Relaxed structures: La2PdCu

In La2PdCu, every Cu atom was replaced by Zn or Pt. Each began in the structure of La2PdCu, and the atoms and the lattice relaxed within its symmetry.

La2PdCu (Amm2), relaxed in LDA (VASP):
{"group": "Amm2", "cell": {"a": 4.487, "b": 3.907, "c": 10.742}, "sites": [["Cu", "2b", 0.5, 0, 0.5637], ["La", "2a", 0, 0, 0.9975], ["La", "2b", 0.5, 0, 0.275], ["Pd", "2a", 0, 0, 0.709]]}

La2PdZn (Amm2), relaxed in PBEsol (our DFT code):
{"group": "Amm2", "cell": {"a": 4.525, "b": 3.982, "c": 11.237}, "sites": [["La", "2a", 0, 0, 0.9974], ["La", "2b", 0.5, 0, 0.2781], ["Pd", "2a", 0, 0, 0.7042], ["Zn", "2b", 0.5, 0, 0.5656]]}

La2PdZn (Amm2), relaxed in LDA (VASP):
{"group": "Amm2", "cell": {"a": 4.457, "b": 3.945, "c": 11.126}, "sites": [["La", "2a", 0, 0, 0.996], ["La", "2b", 0.5, 0, 0.2786], ["Pd", "2a", 0, 0, 0.7049], ["Zn", "2b", 0.5, 0, 0.5658]]}

La2PdPt (Amm2), relaxed in PBEsol (our DFT code):
{"group": "Amm2", "cell": {"a": 4.531, "b": 3.941, "c": 10.94}, "sites": [["La", "2a", 0, 0, 0.001], ["La", "2b", 0.5, 0, 0.2719], ["Pd", "2a", 0, 0, 0.7249], ["Pt", "2b", 0.5, 0, 0.5475]]}

La2PdPt (Amm2), relaxed in LDA (VASP):
{"group": "Amm2", "cell": {"a": 4.48, "b": 3.915, "c": 10.86}, "sites": [["La", "2a", 0, 0, 0.0009], ["La", "2b", 0.5, 0, 0.2717], ["Pd", "2a", 0, 0, 0.7256], ["Pt", "2b", 0.5, 0, 0.5471]]}

La2PdPt (Amm2), held on the lattice of La2PdCu, relaxed in r2SCAN (our DFT code):
{"group": "Amm2", "cell": {"a": 4.628, "b": 3.983, "c": 11.07}, "sites": [["La", "2a", 0, 0, 0.0019], ["La", "2b", 0.5, 0, 0.2714], ["Pd", "2a", 0, 0, 0.7254], ["Pt", "2b", 0.5, 0, 0.5466]]}

La2PdPt (Amm2), held on the lattice of La2PdCu, relaxed in PBEsol (our DFT code):
{"group": "Amm2", "cell": {"a": 4.54, "b": 3.938, "c": 10.886}, "sites": [["La", "2a", 0, 0, 0.0008], ["La", "2b", 0.5, 0, 0.272], ["Pd", "2a", 0, 0, 0.7249], ["Pt", "2b", 0.5, 0, 0.5476]]}

La2PdPt (Amm2), held on the lattice of La2PdCu, relaxed in LDA (VASP):
{"group": "Amm2", "cell": {"a": 4.487, "b": 3.907, "c": 10.743}, "sites": [["La", "2a", 0, 0, 0.0004], ["La", "2b", 0.5, 0, 0.272], ["Pd", "2a", 0, 0, 0.7257], ["Pt", "2b", 0.5, 0, 0.5472]]}
